Computed properties of Fe2CoPtB2 (Pma2)

This crystal was built from Fe2CoNiB2 (Pma2; itself made from Fe2B by substitution) by replacing Ni by Pt.

Method
Structure relaxed by PBEsol in the program VASP. Also run on that structure: r2SCAN+rVV10 (VASP). Relaxed separately: the machine-learned potential PET-OMat-S.

Computing times, on virtual CPUs of a shared server
Method | k-points | One run
PBEsol (VASP) | 8×7×7 | 4.1 min on 8 CPUs
r2SCAN+rVV10 (VASP) | 8×7×7 | 9.1 min on 16 CPUs
PET-OMat-S | n/a | under 1 s on 1 CPU
One run is the wall time to compute the 12-atom cell from scratch, at fixed geometry with those k-points, plus any analysis of its bands, orbitals and charges, which differs between methods.

The density of states is a broadened average over interpolated bands, and can be 20% or more from the value at the Fermi level itself. The spins were started parallel, and another order may lie lower.

Structure
The crystal is orthorhombic (Pma2). Its primitive cell in POSCAR format:
Fe2CoPtB2
1.0
4.4009 0 0
0 5.08 0
0 0 5.1226
B Fe Co Pt
4 4 2 2
Direct
0 0 0.0189
0.5 0 0.0189
0.5 0.5 0.4766
0 0.5 0.4766
0.75 0.1629 0.6507
0.25 0.8371 0.6507
0.25 0.1681 0.3337
0.75 0.8319 0.3337
0.25 0.6811 0.1827
0.75 0.3189 0.1827
0.75 0.6729 0.8374
0.25 0.3271 0.8374

Properties
Property | PBEsol | PET-OMat-S | r2SCAN+rVV10
Formation energy (eV/atom) | −0.237 | −0.179 | n/a
Spin moment per atom (μB) | 0.83 | n/a | 1.04
Volume per atom (Å³) | 9.54 | 9.87 | n/a
Density of states within 0.4 eV of E_F (states/eV per atom) | 0.80 | n/a | 0.53

It has no band gap in PBEsol, and the states at the Fermi level are mainly Fe d and Co d. Local-orbital PBE in the program CP2K has no result, as it didn't converge within the allowed steps.

Stability
At 0 K, PET-OMat-S finds it unstable, with imaginary vibration at the zone centre (down to 125i cm⁻¹).